Relaxed structures: CaMg4La5

Films of CaMg4La5 with (110) faces were cut to different thicknesses. Each has the bulk's composition, and bare surfaces. Indices refer to the conventional cell of the ordered crystal (P4/mmm). The in-plane lattice was held at the bulk's, and all atoms relaxed.

CaMg4La5 (P4/mmm), relaxed in PBEsol:
{"group": "P4/mmm", "cell": {"a": 3.929, "c": 20.364}, "sites": [["Ca", "1a", 0, 0, 0], ["La", "1d", 0.5, 0.5, 0.5], ["La", "2h", 0.5, 0.5, 0.1219], ["La", "2h", 0.5, 0.5, 0.3085], ["Mg", "2g", 0, 0, 0.2141], ["Mg", "2g", 0, 0, 0.4042]]}

The (110) surface of CaMg4La5 (P4/mmm), 5.6 Å film, relaxed in r2SCAN:
20
Lattice="20.7634 0 0 0 5.6682 0 0 0 15.7781" pbc="T T F"
Mg 4.737 2.834 5.958
Mg 16.026 2.834 5.958
Mg 8.44 2.834 6.055
Mg 12.323 2.834 6.055
Ca 0 2.834 6.472
La 2.882 0 6.99
La 10.382 0 7.027
La 17.881 0 6.99
La 6.538 0 7.063
La 14.226 0 7.063
La 6.538 2.834 8.715
La 14.226 2.834 8.715
La 2.882 2.834 8.788
La 10.382 2.834 8.751
La 17.881 2.834 8.788
Ca 0 0 9.306
Mg 8.44 0 9.723
Mg 12.323 0 9.723
Mg 4.737 0 9.82
Mg 16.026 0 9.82

The (110) surface of CaMg4La5 (P4/mmm), 5.6 Å film, relaxed in PBEsol:
20
Lattice="20.3644 0 0 0 5.5558 0 0 0 15.7781" pbc="T T F"
Mg 4.339 2.778 6.029
Mg 16.026 2.778 6.029
Ca 0 2.778 6.101
Mg 8.199 2.778 6.132
Mg 12.166 2.778 6.132
La 2.485 0 7.05
La 10.182 0 7.026
La 17.879 0 7.05
La 6.24 0 7.051
La 14.125 0 7.051
La 2.485 2.778 8.729
La 6.24 2.778 8.727
La 14.125 2.778 8.727
La 17.879 2.778 8.729
La 10.182 2.778 8.752
Mg 8.199 0 9.646
Mg 12.166 0 9.646
Ca 0 0 9.677
Mg 4.339 0 9.749
Mg 16.026 0 9.749

The (110) surface of CaMg4La5 (P4/mmm), 8.3 Å film, relaxed in r2SCAN:
30
Lattice="20.7634 0 0 0 5.6682 0 0 0 18.5561" pbc="T T F"
Ca 0 2.834 6.268
La 6.411 0 6.536
La 14.353 0 6.536
Mg 4.427 2.834 6.502
Mg 8.367 2.834 6.541
Mg 12.396 2.834 6.541
Mg 16.337 2.834 6.502
La 2.565 0 6.643
La 10.382 0 6.592
La 18.198 0 6.643
Ca 0 0 9.278
Mg 4.485 0 9.278
Mg 8.353 0 9.278
Mg 12.41 0 9.278
Mg 16.278 0 9.278
La 2.385 2.834 9.278
La 6.35 2.834 9.278
La 10.382 2.834 9.278
La 14.413 2.834 9.278
La 18.378 2.834 9.278
La 2.565 0 11.914
La 18.198 0 11.914
La 6.411 0 12.02
La 10.382 0 11.964
La 14.353 0 12.02
Mg 8.367 2.834 12.015
Mg 12.396 2.834 12.015
Mg 4.427 2.834 12.054
Mg 16.337 2.834 12.054
Ca 0 2.834 12.288

The (110) surface of CaMg4La5 (P4/mmm), 8.3 Å film, relaxed in PBEsol:
30
Lattice="20.3644 0 0 0 5.5558 0 0 0 18.5561" pbc="T T F"
Ca 0 2.778 6.283
La 6.281 0 6.585
La 10.182 0 6.625
La 14.083 0 6.585
Mg 4.32 2.778 6.551
Mg 8.209 2.778 6.572
Mg 12.155 2.778 6.572
Mg 16.044 2.778 6.551
La 2.476 0 6.698
La 17.889 0 6.698
Ca 0 0 9.278
Mg 4.381 0 9.278
Mg 8.2 0 9.278
Mg 12.164 0 9.278
Mg 15.983 0 9.278
La 2.287 2.778 9.278
La 6.222 2.778 9.278
La 10.182 2.778 9.278
La 14.142 2.778 9.278
La 18.077 2.778 9.278
La 2.476 0 11.858
La 10.182 0 11.931
La 17.889 0 11.858
La 6.281 0 11.971
La 14.083 0 11.971
Mg 4.32 2.778 12.005
Mg 8.209 2.778 11.984
Mg 12.155 2.778 11.984
Mg 16.044 2.778 12.005
Ca 0 2.778 12.273

The (110) surface of CaMg4La5 (P4/mmm), 11.1 Å film, relaxed in r2SCAN:
40
Lattice="20.7634 0 0 0 5.6682 0 0 0 21.3342" pbc="T T F"
La 6.393 0 6.407
La 10.382 0 6.437
La 14.37 0 6.407
Ca 0 2.834 6.404
La 2.743 0 6.484
La 18.02 0 6.484
Mg 4.524 2.834 6.502
Mg 16.239 2.834 6.502
Mg 8.422 2.834 6.608
Mg 12.341 2.834 6.608
Ca 0 0 9.103
Mg 8.381 0 9.112
Mg 12.382 0 9.112
Mg 4.511 0 9.256
Mg 16.253 0 9.256
La 2.511 2.834 9.322
La 18.252 2.834 9.322
La 6.434 2.834 9.364
La 14.329 2.834 9.364
La 10.382 2.834 9.469
La 10.382 0 11.865
La 2.511 0 12.012
La 6.434 0 11.97
La 14.329 0 11.97
La 18.252 0 12.012
Mg 4.511 2.834 12.078
Mg 16.253 2.834 12.078
Ca 0 2.834 12.231
Mg 8.381 2.834 12.223
Mg 12.382 2.834 12.223
Mg 8.422 0 14.726
Mg 12.341 0 14.726
Mg 4.524 0 14.832
Mg 16.239 0 14.832
Ca 0 0 14.93
La 2.743 2.834 14.85
La 6.393 2.834 14.927
La 10.382 2.834 14.898
La 14.37 2.834 14.927
La 18.02 2.834 14.85

The (110) surface of CaMg4La5 (P4/mmm), 11.1 Å film, relaxed in PBEsol:
40
Lattice="20.3644 0 0 0 5.5558 0 0 0 21.3342" pbc="T T F"
Ca 0 2.778 6.409
Mg 4.398 2.778 6.527
Mg 15.967 2.778 6.527
La 2.624 0 6.64
La 6.286 0 6.557
La 10.182 0 6.577
La 14.079 0 6.557
La 17.741 0 6.64
Mg 8.25 2.778 6.607
Mg 12.114 2.778 6.607
Ca 0 0 9.181
Mg 8.222 0 9.244
Mg 12.143 0 9.244
Mg 4.397 0 9.348
Mg 15.968 0 9.348
La 2.407 2.778 9.297
La 6.291 2.778 9.322
La 14.073 2.778 9.322
La 17.957 2.778 9.297
La 10.182 2.778 9.394
La 10.182 0 11.941
La 2.407 0 12.037
La 6.291 0 12.013
La 14.073 0 12.013
La 17.957 0 12.037
Mg 4.397 2.778 11.986
Mg 15.968 2.778 11.986
Mg 8.222 2.778 12.09
Mg 12.143 2.778 12.09
Ca 0 2.778 12.153
Mg 8.25 0 14.727
Mg 12.114 0 14.727
La 2.624 2.778 14.695
La 17.741 2.778 14.695
Mg 4.398 0 14.808
Mg 15.967 0 14.808
La 6.286 2.778 14.777
La 10.182 2.778 14.757
La 14.079 2.778 14.777
Ca 0 0 14.925
